SnSi4C (Imm2)

The starting structure is that of Si (Fd-3m), with 1/6 of the Si replaced by Sn and 1/6 of the Si replaced by C in one ordered arrangement.

How was it computed?
We optimised the atoms and lattice with plane-wave r2SCAN in VASP, keeping the symmetry. We then ran PBEsol+D3 (GPAW) on the result. For comparison we relaxed it with PBEsol (VASP) and the machine-learned potential PET-MAD-S 1.6.

Computing times, on virtual CPUs of a shared Intel Xeon server
Method | k-points | One run
r2SCAN (VASP) | 10×10×10 | not given
r2SCAN (GPAW) | 10×10×10 | 14 min on 8 CPUs
PBEsol (VASP) | 10×10×10 | not given
PBEsol+D3 (GPAW) | 10×10×10 | 11 min on 2 CPUs
PET-MAD-S 1.6 | n/a | under 1 s on 1 CPU
One run is the wall time to compute the 6-atom cell from scratch, at fixed geometry with those k-points, plus any analysis of its bands, orbitals and charges, which differs between methods.

The formation energy's elemental references include diamond-cubic C. The density of states is a broadened average over interpolated bands, and can be 20% or more from the value at the Fermi level itself.

Where are the atoms?
The crystal is orthorhombic, Imm2 (No. 44), with a = 3.667 Å, b = 3.778 Å, c = 16.042 Å. Its sites are C 2a (0, 0, 0.8465); Si 2b (0, 1/2, 0.0781), 2a (0, 0, 0.1613), 2b (0, 1/2, 0.4051), 2a (0, 0, 0.4901); Sn 2b (1/2, 0, 0.2690).

What does the calculation predict?
Method | Formation energy (eV/atom) | Volume per atom (Å³) | Bulk modulus (GPa) | Density of states at E_F (states/eV per atom)
r2SCAN | 0.356 | 18.52 | n/a | 0.11
PBEsol | 0.348 | 18.29 | n/a | 0.24
PET-MAD-S 1.6 | 0.340 | 18.37 | 100 | n/a
PBEsol+D3 | n/a | n/a | n/a | 0.18

It has no band gap in r2SCAN, and the states at the Fermi level are mainly Si p and Sn p.

What is known of its stability?
At 0 K, PET-MAD-S 1.6 finds no imaginary vibration in a supercell of 24 atoms. In r2SCAN it is unstable against its elements.